Relaxed structures: CaSiO3

In CaSiO3, one Ca atom in 6 (site 3 of 3) was replaced by Na, Cu or In. All runs used one cell of 30 atoms, in which the atoms and the lattice relaxed.

CaSiO3 (P-1), relaxed in SOGGA (VASP):
{"group": "P-1", "cell": {"a": 6.641, "b": 6.685, "c": 9.251, "alpha": 69.75, "beta": 83.33, "gamma": 75.82}, "sites": [["Ca", "2i", 0.073, 0.4226, 0.3349], ["Ca", "2i", 0.2379, 0.2546, 0.0009], ["Ca", "2i", 0.4079, 0.7672, 0.354], ["O", "2i", 0.0445, 0.7289, 0.4051], ["O", "2i", 0.1263, 0.5981, 0.061], ["O", "2i", 0.1362, 0.0062, 0.8632], ["O", "2i", 0.1408, 0.1122, 0.2643], ["O", "2i", 0.2477, 0.9017, 0.6114], ["O", "2i", 0.2673, 0.4683, 0.7439], ["O", "2i", 0.3862, 0.8441, 0.0965], ["O", "2i", 0.4094, 0.3865, 0.4068], ["O", "2i", 0.457, 0.6888, 0.8658], ["Si", "2i", 0.0431, 0.0215, 0.6983], ["Si", "2i", 0.2702, 0.7728, 0.9857], ["Si", "2i", 0.3944, 0.6588, 0.7069]]}

CaSiO3 (P-1), relaxed in r2SCAN+D3(BJ)-ATM (our DFT code):
{"group": "P-1", "cell": {"a": 6.624, "b": 6.667, "c": 9.235, "alpha": 69.87, "beta": 83.37, "gamma": 76.1}, "sites": [["Ca", "2i", 0.0725, 0.4238, 0.3346], ["Ca", "2i", 0.2379, 0.2552, 0.0009], ["Ca", "2i", 0.4102, 0.7705, 0.3534], ["O", "2i", 0.0421, 0.7311, 0.4049], ["O", "2i", 0.1277, 0.6006, 0.0597], ["O", "2i", 0.1377, 0.0056, 0.8622], ["O", "2i", 0.1382, 0.1122, 0.2646], ["O", "2i", 0.2489, 0.9012, 0.6123], ["O", "2i", 0.269, 0.4701, 0.7434], ["O", "2i", 0.3855, 0.8447, 0.0956], ["O", "2i", 0.4096, 0.3848, 0.4066], ["O", "2i", 0.456, 0.6906, 0.8648], ["Si", "2i", 0.0447, 0.0216, 0.6977], ["Si", "2i", 0.2708, 0.7747, 0.9845], ["Si", "2i", 0.3955, 0.6601, 0.7061]]}

Na substituting for Ca (site 3 of 3) in CaSiO3 (P-1), 1 in 6, spin-polarized, relaxed in r2SCAN (our DFT code):
30
Lattice="6.5966 -0.1337 -0.1166 1.4502 6.4831 0.0395 0.8359 3.1556 8.8208" pbc="T T T"
Ca 1.877 1.726 0.023
Ca 6.174 4.632 -0.039
Si 5.082 1.357 0.147
O 1.896 4.143 0.576
O 4.036 5.821 0.696
O 7.231 6.689 1.141
O 4.137 2.262 1.161
O 5.912 3.97 2.12
O 1.304 1.538 2.239
Si 4.797 2.914 2.559
Si 8.032 7.079 2.575
Ca 1.457 3.72 3.044
Na 4.297 6.046 3.059
O 5.507 1.608 3.298
O 3.714 3.524 3.559
O 1.687 5.929 3.589
O 7.124 3.575 5.177
O 5.189 5.874 5.272
O 3.344 7.863 5.463
Ca 4.678 3.571 5.648
Ca 7.455 5.824 5.663
Si 0.842 2.417 6.173
Si 4.075 6.556 6.182
O 7.52 8.023 6.488
O 2.986 5.455 6.602
O 1.651 2.816 7.584
O 4.723 7.237 7.57
O 4.872 3.709 8.005
O 6.998 5.386 8.173
Si 3.805 8.157 8.588

Na substituting for Ca (site 3 of 3) in CaSiO3 (P-1), 1 in 6, spin-polarized, relaxed in PBEsol (our DFT code):
30
Lattice="6.6162 -0.0637 -0.0829 1.5239 6.4902 0.0531 0.9165 3.1693 8.7857" pbc="T T T"
Ca 1.958 1.681 0.02
Ca 6.192 4.761 -0.014
Si 5.17 1.457 0.129
O 1.864 4.1 0.592
O 4.028 5.794 0.76
O 4.201 2.348 1.164
O 7.366 6.781 1.168
O 5.965 4.083 2.169
O 1.364 1.537 2.258
Si 4.846 2.995 2.565
Si 8.157 7.161 2.604
Ca 1.498 3.734 3.025
Na 4.403 6.075 3.055
O 5.583 1.71 3.324
O 3.748 3.585 3.575
O 1.755 5.927 3.592
O 7.207 3.655 5.182
O 5.327 5.911 5.265
O 3.454 7.865 5.441
Ca 4.791 3.642 5.658
Ca 7.578 5.883 5.723
Si 0.883 2.414 6.153
Si 4.19 6.568 6.182
O 7.634 8.097 6.488
O 3.101 5.434 6.56
O 1.675 2.813 7.575
O 4.821 7.231 7.586
O 5.068 3.842 7.937
O 7.21 5.529 8.196
Si 3.894 8.154 8.622

Na substituting for Ca (site 3 of 3) in CaSiO3 (P-1), 1 in 6, spin-polarized, relaxed in SOGGA (VASP):
30
Lattice="6.6159 -0.0644 -0.0822 1.523 6.4887 0.0507 0.9169 3.165 8.784" pbc="T T T"
Ca 1.957 1.681 0.02
Ca 6.191 4.761 -0.016
Si 5.17 1.454 0.127
O 1.863 4.099 0.591
O 4.03 5.798 0.762
O 4.195 2.343 1.162
O 7.365 6.776 1.166
O 5.967 4.077 2.167
O 1.36 1.545 2.258
Si 4.843 2.99 2.563
Si 8.152 7.161 2.604
Ca 1.498 3.735 3.024
Na 4.39 6.077 3.058
O 5.568 1.701 3.329
O 3.745 3.59 3.572
O 1.764 5.927 3.593
O 7.206 3.651 5.178
O 5.33 5.903 5.259
O 3.461 7.862 5.436
Ca 4.792 3.629 5.653
Ca 7.579 5.878 5.723
Si 0.887 2.41 6.151
Si 4.194 6.562 6.18
O 7.633 8.089 6.484
O 3.102 5.428 6.56
O 1.677 2.812 7.574
O 4.827 7.228 7.584
O 5.067 3.831 7.932
O 7.211 5.524 8.19
Si 3.896 8.151 8.621

Na substituting for Ca (site 3 of 3) in CaSiO3 (P-1), 1 in 6, spin-polarized, relaxed in r2SCAN+D3(BJ)-ATM (our DFT code):
30
Lattice="6.5667 -0.1395 -0.1191 1.4374 6.457 0.0402 0.8252 3.1447 8.791" pbc="T T T"
Ca 1.865 1.719 0.021
Ca 6.139 4.601 -0.042
Si 5.054 1.341 0.143
O 1.879 4.123 0.573
O 4.017 5.8 0.703
O 7.193 6.648 1.135
O 4.11 2.246 1.155
O 5.879 3.954 2.116
O 1.304 1.535 2.231
Si 4.768 2.895 2.554
Si 7.994 7.041 2.567
Ca 1.445 3.706 3.034
Na 4.289 6.03 3.045
O 5.477 1.589 3.291
O 3.685 3.501 3.554
O 1.688 5.901 3.583
O 7.077 3.563 5.151
O 5.16 5.852 5.242
O 3.321 7.839 5.438
Ca 4.635 3.551 5.633
Ca 7.413 5.799 5.64
Si 0.831 2.414 6.149
Si 4.051 6.532 6.154
O 7.47 7.987 6.466
O 2.966 5.429 6.576
O 4.698 7.211 7.543
O 1.642 2.815 7.558
O 4.829 3.681 7.979
O 6.955 5.358 8.136
Si 3.779 8.128 8.561

Na substituting for Ca (site 3 of 3) in CaSiO3 (P-1), 1 in 6, spin-polarized, relaxed in HSE06 (our DFT code):
30
Lattice="6.6109 -0.1534 -0.1208 1.4343 6.5004 0.0421 0.8234 3.1681 8.8483" pbc="T T T"
Ca 1.844 1.76 0.022
Ca 6.196 4.595 -0.04
Si 5.063 1.331 0.152
O 1.913 4.171 0.57
O 4.057 5.849 0.678
O 7.208 6.686 1.145
O 4.132 2.244 1.17
O 5.926 3.936 2.115
O 1.282 1.543 2.238
Si 4.805 2.894 2.562
Si 8.013 7.078 2.573
Ca 1.461 3.73 3.051
Na 4.281 6.075 3.081
O 5.503 1.582 3.297
O 3.732 3.514 3.569
O 1.66 5.948 3.59
O 7.137 3.564 5.195
O 5.167 5.885 5.306
O 3.334 7.891 5.488
Ca 4.689 3.578 5.669
Ca 7.447 5.827 5.672
Si 0.847 2.426 6.193
Si 4.059 6.583 6.21
O 7.528 8.03 6.513
O 2.96 5.501 6.638
O 1.662 2.829 7.598
O 4.717 7.27 7.587
O 4.821 3.684 8.058
O 6.962 5.366 8.198
Si 3.8 8.19 8.598

Cu substituting for Ca (site 3 of 3) in CaSiO3 (P-1), 1 in 6, spin-polarized, relaxed in r2SCAN (our DFT code) (doubtful: the result may have an error that comes from the set-up or the analysis):
30
Lattice="6.7546 0.0472 -0.046 1.6656 6.4459 0.0042 1.0375 3.0753 8.7111" pbc="T T T"
Ca 6.468 4.879 -0.014
Si 5.313 1.575 0.095
O 2.005 4.029 0.583
O 4.183 5.688 0.845
O 4.378 2.516 1.122
O 7.548 6.879 1.192
O 6.316 4.1 2.098
O 1.344 1.299 2.338
Si 5.054 3.219 2.448
Si 8.249 7.247 2.631
Cu 3.651 5.857 2.707
Ca 1.58 3.6 3.001
O 3.937 4.001 3.329
O 5.631 1.932 3.361
O 1.789 5.895 3.572
O 7.573 3.648 5.192
O 5.69 5.825 5.261
O 3.836 7.788 5.366
Ca 5.138 3.609 5.577
Ca 7.906 5.846 5.812
Si 1.098 2.318 6.145
Si 4.518 6.472 6.106
O 3.385 5.372 6.443
O 8.125 8.069 6.416
O 5.117 7.123 7.526
O 1.845 2.699 7.592
O 5.348 3.852 7.858
O 7.556 5.487 8.17
Si 4.184 7.977 8.592
Ca 3.102 4.727 8.675

Cu substituting for Ca (site 3 of 3) in CaSiO3 (P-1), 1 in 6, spin-polarized, relaxed in PBEsol (our DFT code) (doubtful: the result may have an error that comes from the set-up or the analysis):
30
Lattice="6.7498 0.0505 -0.0439 1.6677 6.4313 0.0126 1.0409 3.079 8.7094" pbc="T T T"
Ca 6.476 4.871 -0.005
Si 5.31 1.58 0.088
O 1.998 4.01 0.598
O 4.204 5.68 0.856
O 4.362 2.52 1.116
O 7.535 6.853 1.195
O 6.33 4.092 2.097
O 1.344 1.302 2.326
Si 5.05 3.222 2.446
Si 8.241 7.236 2.636
Cu 3.619 5.835 2.694
Ca 1.58 3.591 3.008
O 3.926 3.999 3.34
O 5.617 1.93 3.374
O 1.79 5.877 3.589
O 7.564 3.662 5.19
O 5.705 5.807 5.275
O 3.85 7.788 5.364
Ca 5.152 3.62 5.581
Ca 7.908 5.846 5.824
Si 1.101 2.324 6.148
Si 4.523 6.464 6.114
O 8.118 8.059 6.431
O 3.379 5.365 6.454
O 5.137 7.116 7.537
O 1.848 2.716 7.602
O 5.341 3.854 7.847
O 7.57 5.497 8.167
Si 4.191 7.965 8.607
Ca 3.106 4.729 8.672

Cu substituting for Ca (site 3 of 3) in CaSiO3 (P-1), 1 in 6, spin-polarized, relaxed in SOGGA (VASP) (doubtful: the result may have an error that comes from the set-up or the analysis):
30
Lattice="6.7489 0.0525 -0.0451 1.6693 6.4282 0.0039 1.0401 3.0664 8.6981" pbc="T T T"
Ca 6.476 4.873 -0.014
Si 5.308 1.582 0.082
O 1.998 4.009 0.596
O 4.212 5.68 0.852
O 4.353 2.521 1.109
O 7.531 6.851 1.184
O 6.329 4.096 2.09
O 1.343 1.305 2.323
Si 5.045 3.226 2.438
Si 8.238 7.237 2.625
Cu 3.616 5.837 2.69
Ca 1.581 3.589 2.999
O 3.919 4.001 3.334
O 5.607 1.934 3.372
O 1.79 5.876 3.584
O 7.565 3.651 5.177
O 5.708 5.789 5.253
O 3.858 7.773 5.346
Ca 5.151 3.598 5.561
Ca 7.908 5.833 5.814
Si 1.104 2.31 6.14
Si 4.527 6.446 6.098
O 3.378 5.348 6.44
O 8.119 8.044 6.412
O 5.143 7.1 7.521
O 1.851 2.705 7.594
O 5.339 3.84 7.828
O 7.572 5.488 8.155
Si 4.195 7.949 8.592
Ca 3.109 4.714 8.66

Cu substituting for Ca (site 3 of 3) in CaSiO3 (P-1), 1 in 6, spin-polarized, relaxed in r2SCAN+D3(BJ)-ATM (our DFT code) (doubtful: the result may have an error that comes from the set-up or the analysis):
30
Lattice="6.7216 0.0375 -0.0521 1.6483 6.4223 -0.0014 1.0198 3.0583 8.6662" pbc="T T T"
Ca 6.428 4.851 -0.024
Si 5.28 1.557 0.087
O 1.991 4.012 0.575
O 4.168 5.666 0.844
O 4.34 2.494 1.111
O 7.497 6.836 1.174
O 6.28 4.076 2.084
O 1.341 1.294 2.329
Si 5.02 3.195 2.435
Si 8.199 7.205 2.611
Cu 3.642 5.838 2.707
Ca 1.571 3.582 2.985
O 5.594 1.909 3.347
O 3.908 3.976 3.32
O 1.776 5.867 3.559
O 7.515 3.628 5.154
O 5.64 5.796 5.196
O 3.805 7.766 5.32
Ca 5.084 3.576 5.537
Ca 7.844 5.813 5.773
Si 1.081 2.31 6.11
Si 4.481 6.445 6.056
O 3.349 5.348 6.4
O 8.062 8.025 6.372
O 5.088 7.093 7.474
O 1.832 2.692 7.554
O 5.299 3.822 7.804
O 7.504 5.454 8.122
Si 4.152 7.943 8.544
Ca 3.075 4.703 8.63

Cu substituting for Ca (site 3 of 3) in CaSiO3 (P-1), 1 in 6, spin-polarized, relaxed in HSE06 (our DFT code) (doubtful: the result may have an error that comes from the set-up or the analysis):
30
Lattice="6.7914 0.0702 -0.0283 1.6965 6.4704 0.0241 1.0765 3.1088 8.7688" pbc="T T T"
Ca 6.529 4.918 0.018
Si 5.355 1.61 0.121
O 2.025 4.042 0.598
O 4.191 5.71 0.855
O 4.436 2.555 1.151
O 7.631 6.946 1.236
O 6.367 4.139 2.131
O 1.359 1.308 2.353
Si 5.106 3.255 2.478
Cu 3.688 5.888 2.724
Si 8.331 7.311 2.675
Ca 1.598 3.625 3.024
O 5.686 1.971 3.386
O 3.986 4.039 3.35
O 1.825 5.929 3.589
O 7.654 3.691 5.255
O 5.761 5.874 5.354
O 3.888 7.819 5.439
Ca 5.22 3.672 5.655
Ca 7.991 5.905 5.871
Si 1.127 2.334 6.19
Si 4.577 6.515 6.186
O 3.446 5.408 6.506
O 8.215 8.142 6.492
O 5.166 7.166 7.602
O 3.562 9.182 7.662
O 5.426 3.914 7.951
O 7.635 5.55 8.241
Ca 3.144 4.771 8.738
Si 4.239 8.024 8.663

In substituting for Ca (site 3 of 3) in CaSiO3 (P-1), 1 in 6, spin-polarized, relaxed in r2SCAN (our DFT code):
30
Lattice="6.6884 0.0088 -0.0373 1.6119 6.511 0.0173 1.0205 3.1193 8.7459" pbc="T T T"
Si 5.247 1.525 0.107
O 1.873 4.082 0.544
O 4.024 5.755 0.843
O 4.312 2.443 1.161
O 7.519 6.905 1.172
O 1.355 1.559 2.247
O 6.067 4.185 2.194
Si 4.95 3.086 2.538
Si 8.289 7.301 2.586
Ca 1.533 3.75 2.957
In 4.322 6.033 2.997
O 5.643 1.822 3.355
O 3.851 3.775 3.501
O 1.944 5.992 3.504
O 7.444 3.663 5.204
O 5.537 5.879 5.283
O 3.703 7.843 5.419
Ca 4.99 3.585 5.672
Ca 7.802 5.892 5.775
Si 1.027 2.361 6.14
Si 4.389 6.542 6.182
O 7.934 8.132 6.437
O 3.282 5.42 6.495
O 1.785 2.739 7.577
O 4.993 7.201 7.583
O 5.248 3.847 7.92
O 7.408 5.535 8.168
Si 4.034 8.093 8.621
Ca 3.009 4.798 8.731
Ca 7.318 7.961 8.723

In substituting for Ca (site 3 of 3) in CaSiO3 (P-1), 1 in 6, spin-polarized, relaxed in PBEsol (our DFT code):
30
Lattice="6.6747 0.0105 -0.0385 1.6104 6.5026 0.025 1.0176 3.1263 8.7274" pbc="T T T"
Si 5.244 1.53 0.097
O 1.871 4.074 0.564
O 4.048 5.765 0.836
O 4.29 2.439 1.152
O 7.506 6.882 1.167
O 1.366 1.557 2.244
O 6.059 4.186 2.196
Si 4.935 3.079 2.537
Si 8.279 7.284 2.588
Ca 1.527 3.742 2.961
In 4.321 6.019 3.011
O 5.626 1.809 3.36
O 3.829 3.754 3.515
O 1.932 5.967 3.517
O 7.403 3.683 5.19
O 5.527 5.883 5.252
O 3.691 7.853 5.396
Ca 4.983 3.598 5.657
Ca 7.785 5.897 5.769
Si 1.012 2.372 6.129
Si 4.374 6.546 6.166
O 7.9 8.127 6.435
O 3.265 5.416 6.484
O 1.779 2.761 7.565
O 4.996 7.201 7.568
O 5.239 3.86 7.882
O 7.413 5.557 8.151
Si 4.033 8.097 8.614
Ca 3.012 4.809 8.717
Ca 7.312 7.968 8.715

In substituting for Ca (site 3 of 3) in CaSiO3 (P-1), 1 in 6, spin-polarized, relaxed in SOGGA (VASP):
30
Lattice="6.6716 0.015 -0.0336 1.614 6.4995 0.0191 1.0256 3.1154 8.7186" pbc="T T T"
Si 5.244 1.531 0.099
O 1.869 4.07 0.559
O 4.049 5.764 0.838
O 4.284 2.443 1.151
O 7.506 6.881 1.168
O 1.369 1.559 2.244
O 6.056 4.197 2.197
Si 4.931 3.086 2.535
Si 8.28 7.288 2.589
Ca 1.528 3.744 2.953
In 4.324 6.021 3.013
O 5.621 1.817 3.365
O 3.822 3.761 3.514
O 1.939 5.966 3.516
O 7.406 3.676 5.184
O 5.539 5.869 5.234
O 3.707 7.841 5.383
Ca 4.986 3.582 5.645
Ca 7.792 5.887 5.767
Si 1.02 2.361 6.121
Si 4.386 6.531 6.154
O 7.907 8.115 6.426
O 3.277 5.398 6.473
O 1.787 2.753 7.558
O 5.011 7.189 7.557
O 5.245 3.847 7.874
O 7.424 5.55 8.146
Si 4.043 8.083 8.603
Ca 3.023 4.794 8.709
Ca 7.317 7.962 8.705

In substituting for Ca (site 3 of 3) in CaSiO3 (P-1), 1 in 6, spin-polarized, relaxed in r2SCAN+D3(BJ)-ATM (our DFT code):
30
Lattice="6.6567 0.0025 -0.0339 1.5981 6.4854 0.0119 1.017 3.0986 8.7121" pbc="T T T"
Si 5.219 1.509 0.107
O 1.858 4.064 0.536
O 4.006 5.737 0.841
O 4.279 2.425 1.155
O 7.473 6.864 1.169
O 1.348 1.558 2.242
O 6.027 4.173 2.189
Si 4.914 3.07 2.532
Si 8.243 7.265 2.583
Ca 1.521 3.742 2.941
In 4.322 6.015 2.991
O 5.606 1.81 3.352
O 3.818 3.759 3.495
O 1.932 5.969 3.499
O 7.404 3.636 5.177
O 5.512 5.84 5.244
O 3.693 7.807 5.387
Ca 4.951 3.542 5.645
Ca 7.765 5.85 5.754
Si 1.025 2.345 6.111
Si 4.372 6.505 6.151
O 7.89 8.081 6.407
O 3.268 5.384 6.467
O 1.783 2.727 7.546
O 4.979 7.166 7.548
O 5.221 3.811 7.884
O 7.375 5.5 8.139
Si 4.016 8.055 8.584
Ca 2.997 4.768 8.7
Ca 7.278 7.916 8.686

In substituting for Ca (site 3 of 3) in CaSiO3 (P-1), 1 in 6, spin-polarized, relaxed in HSE06 (our DFT code):
30
Lattice="6.7239 0.0224 -0.0375 1.6338 6.5387 0.0356 1.0322 3.1577 8.7831" pbc="T T T"
Si 5.279 1.551 0.116
O 1.894 4.101 0.559
O 4.043 5.771 0.854
O 4.359 2.467 1.177
O 7.581 6.959 1.19
O 6.122 4.195 2.205
O 1.366 1.555 2.254
Si 5.001 3.105 2.552
Si 8.351 7.347 2.601
Ca 1.553 3.758 2.98
In 4.31 6.05 3.002
O 5.692 1.836 3.357
O 3.9 3.793 3.516
O 1.967 6.016 3.509
O 7.496 3.713 5.243
O 5.578 5.948 5.343
O 3.724 7.901 5.468
Ca 5.046 3.669 5.717
Ca 7.851 5.958 5.808
Si 1.034 2.392 6.174
Si 4.418 6.605 6.226
O 3.31 5.482 6.531
O 7.995 8.211 6.486
O 1.791 2.764 7.61
O 5.013 7.259 7.63
O 5.287 3.912 7.973
O 7.452 5.595 8.208
Si 4.064 8.149 8.669
Ca 3.025 4.856 8.765
Ca 7.38 8.025 8.777
